UAsS (I4/mmm)

This crystal was modelled from UAsTe (I4/mmm) by replacing Te by S.

We optimised the atoms and lattice with plane-wave PBEsol, keeping the symmetry. For comparison we relaxed it with the hybrid HSE06.

Computing times, on virtual CPUs of a shared AMD EPYC server
Method | k-points | One run
PBEsol | 8×8×8 | 1.7 min on 1 CPU
r2SCAN | 8×8×8 | 1.8 min on 1 CPU
HSE06 | 7×7×7 | 3.4 min on 16 CPUs
One run is the wall time to compute the 6-atom cell from scratch, at fixed geometry with those k-points, plus any analysis of its bands, orbitals and charges, which differs between methods.

The formation energy's elemental references include the S8 molecule. In compounds of U, Np and Pu the orbital moment opposes the spin and is usually the larger, so a spin moment doesn't compare with a measured moment. Several 5f metals to which DFT gives moments, such as δ-Pu and UAl2, really have no magnetic order. Spin-orbit coupling is strong in a 5f shell, and a method leaves it out unless its name or settings say otherwise. PBEsol: Without a Hubbard U, the 5f levels lie too near the Fermi level, and PBEsol's volumes for magnetic 5f compounds are typically 4 to 5% below the measured ones. HSE06: A partly filled 5f shell can settle in one of several states, which need not be the lowest, nor the same in every cell. HSE06 tends to make a metal's bands too wide and its moments too large, so a GGA is often nearer to measurement. Bulk UAsS was computed with parallel spins. At its relaxed geometry under PBEsol, the lower of two antiparallel starts ends about 75 meV per magnetic atom higher, and no other order was tried.

{"space_group": "I4/mmm (No. 139)", "abc_angstrom": [3.817, 3.817, 15.701], "angles": [90, 90, 90], "sites": [["As", "4c", 0, 0.5, 0], ["S", "4e", 0, 0, 0.3181], ["U", "4e", 0, 0, 0.1449]]}

Property | PBEsol | HSE06
Formation energy (eV/atom) | −1.104 | n/a
Spin moment per atom (μB) | 0.71 | 0.92
Volume per atom (Å³) | 19.06 | n/a
Bulk modulus (GPa) | 108 | n/a

It has no band gap in PBEsol, and the states at the Fermi level are mainly U f. It has none in HSE06 either. r2SCAN in a DFT program disagrees on the volume per atom, giving 21.43 Å³. The machine-learned potential SevenNet-l3i5 disagrees on the bulk modulus, giving 80 GPa.

A sample of this composition has been made, with a cell that fits P4/nmm (quoted by Brubaker et al., 2020).

At 0 K, PBEsol finds no imaginary vibration at the zone centre.